Computed properties of Lu4Se3S (Pm-3m)

Lu4Se3S was built from LuS (Fm-3m) by replacing 75% of the S by Se in an ordered pattern.

Structure relaxed by PBE in a DFT program. Relaxed separately: the machine-learned potential PET-OMAD-S and r2SCAN.

Computing times, on virtual CPUs of a shared Intel Xeon (Granite Rapids) server
Method | k-points | One run
PBE | 7×7×7 | 48 s on 1 CPU
r2SCAN | 7×7×7 | 52 s on 1 CPU
PET-OMAD-S | n/a | under 1 s on 1 CPU
One run is the wall time to compute the 8-atom cell from scratch, at fixed geometry with those k-points, plus any analysis of its bands, orbitals and charges, which differs between methods.

The density of states is a broadened average over interpolated bands, and can be 20% or more from the value at the Fermi level itself. PBE: This metal's shear constants change too much with the k-mesh or smearing to give. The formation energy's elemental references include the S8 molecule.

Property | PBE | PET-OMAD-S | r2SCAN
Formation energy (eV/atom) | −1.579 | −1.551 | −1.835
Volume per atom (Å³) | 21.70 | 21.00 | 21.35
Bulk modulus (GPa) | 88 | 86 | 97
Density of states within 0.4 eV of E_F (states/eV per atom) | 0.44 | n/a | 0.41

It has no band gap in PBE, and the states at the Fermi level are mainly Lu d.

At 0 K, PBE finds no imaginary vibration at the zone centre, though PET-OMAD-S finds it unstable, with imaginary vibration at the zone centre (down to 56i cm⁻¹). Its PBE energy of mixing from LuS and LuSe in the Fm-3m structure is +20 meV/atom.

The crystal is cubic (Pm-3m). Its primitive cell in POSCAR format:
Lu4Se3S
1.0
0 0 5.5782
0 -5.5782 0
5.5782 0 0
Se S Lu
3 1 4
Direct
0.5 0.5 0.5
0.5 0 0
0 0.5 0
0 0 0.5
0 0 0
0 0.5 0.5
0.5 0 0.5
0.5 0.5 0